Orthorhombic HfZr2Zn from first principles

HfZr2Zn was modelled from HfZr2Al (Pmm2; itself made from HfZr by substitution) by replacing Al by Tl, then replacing Tl by Zn.

Method
The geometry is from PBEsol (420 eV cutoff) under symmetry constraints. Values from the machine-learned potential PET-OMat-S follow a separate relaxation.

Computing times, on virtual CPUs of a shared Intel Xeon (Granite Rapids) server
Method | k-points | One run
PBEsol | 12×7×7 | 84 s on 1 CPU
PET-OMat-S | n/a | under 1 s on 1 CPU
One run is the wall time to compute the 4-atom cell from scratch, at fixed geometry with those k-points, plus any analysis of its bands, orbitals and charges, which differs between methods.

The density of states is a broadened average over interpolated bands, and can be 20% or more from the value at the Fermi level itself. The Fermi velocity is from interpolated bands, which at times puts it 10 to 20% too low.

Structure
The crystal is orthorhombic (Pmm2). Its primitive cell in fractional coordinates:
a, b, c = 3.051, 5.026, 5.229 Å; α, β, γ = 90°, 90°, 90°
Zn 0 0.5 0.6646
Zr 0 0 0.0059
Zr 0.5 0 0.5145
Hf 0.5 0.5 0.1484

Stability
At 0 K, PBEsol finds almost no stiffness against one strain.

Properties
Property | PBEsol | PET-OMat-S
Formation energy (eV/atom) | −0.009 | 0.010
Volume per atom (Å³) | 20.05 | 20.93
Density of states at E_F (states/eV per atom) | 0.97 | n/a
Highest phonon at Γ (cm⁻¹) | 187 | 163
Mean Fermi velocity (10⁵ m/s) | 2.2 | n/a

It has no band gap in PBEsol, and the states at the Fermi level are mainly Zr d and Hf d. With 16×10×9 k-points in place of 12×7×7, PBEsol gives a mean Fermi velocity of 2.5 × 10⁵ m/s.